TiAgNiGa (F-43m)

This crystal was built from TiPdNiGa (F-43m) by replacing Pd by Ag.

Structure relaxed by r2SCAN in the program VASP. Also run on that structure: the hybrid HSE06 (VASP) and RPA@r2SCAN (VASP). Relaxed separately: PBEsol (VASP).

Computing times, on virtual CPUs of a shared Intel Xeon server
Method | k-points | One run
r2SCAN (VASP) | 11×11×11 | 3.3 min on 1 CPU
PBEsol (VASP) | 11×11×11 | 33 s on 1 CPU
LAK (VASP) | 11×11×11 | 2.5 min on 2 CPUs
HSE06 (VASP) | 10×10×10 | 9.7 min on 16 CPUs
RPA@r2SCAN (VASP) | n/a | 44 min on 16 CPUs
One run is the wall time to compute the 4-atom cell from scratch, at fixed geometry with those k-points, plus any analysis of its bands, orbitals and charges, which differs between methods. HSE06 (VASP) takes its exact exchange from every second k-point along each axis. The RPA's time for a cell covers about twenty starts of its program, on the primitive cell and several k-meshes, which count as one run.

The properties listed below are for a state with no moment on Ni. The RPA's numerical error is about 5 meV per atom in a crystal with a clear gap and 15 in one without, or at times three times that, so it doesn't resolve smaller differences. Its formation energies count from magnetic elements whose own energies can be 0.1 to 0.2 eV per atom off. The Fermi velocity is from interpolated bands, which at times puts it 10 to 20% too low. HSE06 tends to make a metal's bands too wide and its moments too large, so a GGA is often nearer to measurement. The density of states is a broadened average over interpolated bands, and can be 20% or more from the value at the Fermi level itself.

Cubic, F-43m (No. 216), with a = 6.132 Å
Ti 4a (0, 0, 0)
Ni 4c (1/4, 1/4, 1/4)
Ga 4b (0, 0, 1/2)
Ag 4d (1/4, 1/4, 3/4)

Property | Method and value
Formation energy (eV/atom) | r2SCAN gives −0.210, PBEsol gives −0.252, RPA@r2SCAN gives −0.219
Volume per atom (Å³) | r2SCAN gives 14.41, PBEsol gives 14.15
Bulk modulus (GPa) | r2SCAN gives 152, PBEsol gives 154
Density of states at E_F (states/eV per atom) | r2SCAN gives 0.48, HSE06 gives 0.34, PBEsol gives 0.52
Shear modulus (GPa) | r2SCAN gives 26, PBEsol gives 24
Highest phonon at Γ (cm⁻¹) | PBEsol gives 227
Mean Fermi velocity (10⁵ m/s) | r2SCAN gives 3.5, HSE06 gives 5.2, PBEsol gives 3.3

It has no band gap in r2SCAN, and the states at the Fermi level are mainly Ti d and Ni d. It has none in HSE06 either.

At 0 K, PBEsol finds no imaginary vibration at the zone centre.